Relaxed structures: GeTi2VO8

One point defect at a time was put into GeTi2VO8: O vacancy (site 3 of 4); Ge-on-Ti antisite (site 1 of 2); Ge-on-Ti antisite (site 2 of 2). The perfect cell has 24 atoms. Its lattice was held, and the atoms relaxed.

A neutral O vacancy (site 3 of 4) in GeTi2VO8 (Cmm2), 24-atom cell, spin-polarized, relaxed in PBE (VASP):
23
Lattice="6.4559 0 0 0 -6.4762 0 -3.2279 -3.2381 -5.9032" pbc="T T T"
O -1.292 -6.475 -5.856
O 1.292 -6.475 -5.856
V 3.228 -6.489 -5.677
O 0 -8.416 -4.48
O 0 -4.635 -4.497
O 3.228 -7.84 -4.361
Ge 0 -6.554 -4.422
Ge 3.228 -3.268 -4.433
O 3.228 -5.164 -4.35
Ti 0 -3.345 -3.247
O 1.94 -3.237 -2.986
O 4.516 -3.237 -2.986
O -1.218 -6.519 -2.916
O 1.218 -6.519 -2.916
Ti 3.228 -6.53 -2.915
Ti 0 -6.048 -1.463
O 3.228 -5.203 -1.483
O 0 -4.217 -1.477
Ti 3.228 -3.267 -1.458
O 3.228 -1.316 -1.477
V 3.228 -6.5 -0.06
O 1.234 -0.051 -0.037
O 5.222 -0.051 -0.037

A neutral Ge-on-Ti antisite (site 1 of 2) in GeTi2VO8 (Cmm2), 24-atom cell, spin-polarized, relaxed in PBE (VASP):
24
Lattice="6.4559 0 0 0 -6.4762 0 -3.2279 -3.2381 -5.9032" pbc="T T T"
O -1.28 -6.476 -5.852
O 1.28 -6.476 -5.852
V 3.228 -6.476 -5.891
O -1.952 -3.238 -5.89
V 0 -3.238 -5.894
O 1.952 -3.238 -5.89
O 0 -8.457 -4.416
O 3.228 -7.784 -4.433
Ge 0 -6.476 -4.422
O 3.228 -5.168 -4.433
O 0 -4.495 -4.416
Ge 3.228 -3.238 -4.439
O -1.247 -6.476 -2.985
O 1.247 -6.476 -2.985
Ti 3.228 -6.476 -2.971
Ge 0 -3.238 -2.962
O 1.966 -3.238 -2.975
O 4.489 -3.238 -2.975
Ti 0 -6.476 -1.484
O 3.228 -5.214 -1.456
O 0 -4.467 -1.491
Ti 3.228 -3.238 -1.491
O 0 -2.009 -1.491
O 3.228 -1.263 -1.456

A neutral Ge-on-Ti antisite (site 2 of 2) in GeTi2VO8 (Cmm2), 24-atom cell, spin-polarized, relaxed in PBE (VASP):
24
Lattice="6.4559 0 0 0 -6.4762 0 -3.2279 -3.2381 -5.9032" pbc="T T T"
V 3.228 -6.476 -5.899
O -1.939 -3.238 -5.861
V 0 -3.238 -5.89
O 1.939 -3.238 -5.861
Ge 0 -6.476 -4.454
O 0 -8.415 -4.426
O 3.228 -7.772 -4.444
O 3.228 -5.18 -4.444
O 0 -4.538 -4.426
Ge 3.228 -3.238 -4.416
O -1.244 -6.476 -2.995
O 1.244 -6.476 -2.995
Ti 3.228 -6.476 -2.963
Ti 0 -3.238 -2.968
O 1.992 -3.238 -2.942
O 4.464 -3.238 -2.942
Ti 0 -6.476 -1.49
O 3.228 -5.193 -1.464
Ge 3.228 -3.238 -1.48
O 3.228 -1.284 -1.464
O 0 -4.501 -1.446
O 0 -1.975 -1.446
O 1.965 -3.238 -0.012
O 4.491 -3.238 -0.012
